Relaxed structures: CrB2

In CrB2 at 8 GPa, every Cr atom was replaced by V, W or Re. Each began in the structure of CrB2, and the atoms and the lattice relaxed at 8 GPa within its symmetry.

VB2 (P63/mmc), at 8 GPa, relaxed in PBEsol (GPAW):
{"group": "P6_3/mmc", "cell": {"a": 2.897, "c": 13.216}, "sites": [["B", "2b", 0, 0, 0.25], ["B", "2d", "1/3", "2/3", 0.75], ["B", "4f", "1/3", "2/3", 0.5224], ["V", "4f", "1/3", "2/3", 0.138]]}

ReB2 (P63/mmc), at 8 GPa, relaxed in PBEsol (GPAW):
{"group": "P6_3/mmc", "cell": {"a": 2.936, "c": 13.857}, "sites": [["B", "2b", 0, 0, 0.25], ["B", "2d", "1/3", "2/3", 0.75], ["B", "4f", "1/3", "2/3", 0.5236], ["Re", "4f", "1/3", "2/3", 0.1308]]}
